HgAgO (F-43m)

This crystal was modelled from NaLiO (F-43m; itself made from Li2O by substitution) by replacing Li by Ag, then replacing Na by Hg.

PBE: plane-wave DFT (VASP), gave the structure
SevenNet-0: machine-learned potential, relaxed for itself
r2SCAN: meta-GGA DFT (VASP), relaxed for itself
RPBE: plane-wave DFT (GPAW), relaxed for itself

Computing times, on virtual CPUs of a shared server
Method | k-points | One run
PBE (VASP) | 11×11×11 | not given
RPBE (GPAW) | 11×11×11 | 1.7 min on 2 CPUs
r2SCAN (VASP) | 11×11×11 | not given
SevenNet-0 | n/a | under 1 s on 1 CPU
One run is the wall time to compute the 3-atom cell from scratch, at fixed geometry with those k-points, plus any analysis of its bands, orbitals and charges, which differs between methods.

A machine-learned potential finds that this structure, once disturbed, distorts and gains at least 116 meV per atom. The density of states is a broadened average over interpolated bands, and can be 20% or more from the value at the Fermi level itself. The Fermi velocity is from interpolated bands, which at times puts it 10 to 20% too low.

Property | Method and value
Formation energy (eV/atom) | PBE gives 0.071, SevenNet-0 gives 0.087, r2SCAN gives 0.003
Volume per atom (Å³) | PBE gives 17.28, SevenNet-0 gives 16.97, r2SCAN gives 16.64, RPBE gives 18.07
Bulk modulus (GPa) | PBE gives 81
Density of states at E_F (states/eV per atom) | PBE gives 0.26, r2SCAN gives 0.23, RPBE gives 0.26
Shear modulus (GPa) | PBE gives 9
Debye temperature from elasticity (K) | PBE gives 124
Highest phonon at Γ (cm⁻¹) | PBE gives 122, SevenNet-0 gives 96, r2SCAN gives 154
Mean Fermi velocity (10⁵ m/s) | PBE gives 6.4, r2SCAN gives 7.2, RPBE gives 6.4

It has no band gap in PBE.

At 0 K, PBE finds no imaginary vibration at the zone centre, though SevenNet-0 finds it unstable, with imaginary vibration at the zone centre (down to 94i cm⁻¹). In PBE it is unstable against its elements.

The crystal is cubic (F-43m). Its primitive cell in fractional coordinates:
a, b, c = 4.185, 4.185, 4.185 Å; α, β, γ = 60°, 60°, 60°
Ag 0.25 0.25 0.25
O 0 0 0
Hg 0.75 0.75 0.75